Relaxed structures: SnGe2Te3

Films of SnGe2Te3 with (010) faces were cut to different thicknesses. Each has the bulk's composition, and bare surfaces. Indices refer to the conventional cell of the ordered crystal (Cm). On the cubic axes of the simpler crystal in which Ge and Sn aren't told apart, (010) is of the type {110}. The in-plane lattice was held at the bulk's, and all atoms relaxed.

The (010) surface of SnGe2Te3 (Cm), 4.2 Å film, relaxed in PBEsol (GPAW):
12
Lattice="12.8599 0.0036 0 -0.0995 6.0811 0 0 0 15.1235" pbc="T T F"
Te 2.025 6.034 6.444
Te 6.531 6.034 6.446
Te 10.708 6.025 6.506
Sn 10.758 2.972 6.794
Ge 2.19 2.961 6.858
Ge 6.467 2.966 6.858
Ge -0.013 6.005 8.265
Sn 4.278 6.01 8.33
Ge 8.57 6.004 8.266
Te 4.328 2.983 8.617
Te 0.15 2.992 8.678
Te 8.505 2.996 8.679

The (010) surface of SnGe2Te3 (Cm), 6.4 Å film, relaxed in PBEsol (GPAW):
18
Lattice="12.8599 0.0036 0 -0.0995 6.0811 0 0 0 17.2471" pbc="T T F"
Sn 10.734 3.227 6.398
Te 2.063 5.788 6.556
Te 6.542 5.785 6.555
Te 10.732 5.989 6.624
Ge 2.092 3.233 6.78
Ge 6.522 3.232 6.783
Te -0.047 2.863 8.624
Te 8.67 2.862 8.624
Te 4.308 2.967 8.624
Ge -0.059 5.878 8.624
Ge 8.644 5.885 8.624
Sn 4.292 6.011 8.624
Ge 2.092 3.233 10.467
Ge 6.522 3.232 10.465
Te 10.732 5.989 10.623
Te 2.063 5.788 10.691
Te 6.542 5.785 10.692
Sn 10.734 3.227 10.849

The (010) surface of SnGe2Te3 (Cm), 8.5 Å film, relaxed in PBEsol (GPAW):
24
Lattice="12.8599 0.0036 0 -0.0995 6.0811 0 0 0 19.3706" pbc="T T F"
Te 2.005 5.896 6.385
Te 6.56 5.896 6.383
Te 10.712 5.992 6.484
Sn 10.759 3.041 6.695
Ge 2.212 3.108 6.824
Ge 6.434 3.113 6.824
Ge -0.013 6.049 8.269
Sn 4.276 6.071 8.269
Ge 8.568 6.053 8.267
Te 0.133 2.893 8.623
Te 8.526 2.899 8.618
Te 4.324 2.97 8.646
Te 6.514 5.936 10.748
Te 10.704 6.012 10.725
Te 2.047 5.938 10.752
Ge 2.187 3.01 11.103
Ge 6.467 3.011 11.102
Sn 10.756 3.032 11.101
Ge 0.053 0.071 12.546
Ge 8.692 0.069 12.547
Sn 4.28 6.08 12.675
Te 4.332 2.949 12.886
Te 0.18 2.854 12.988
Te 8.485 2.858 12.986
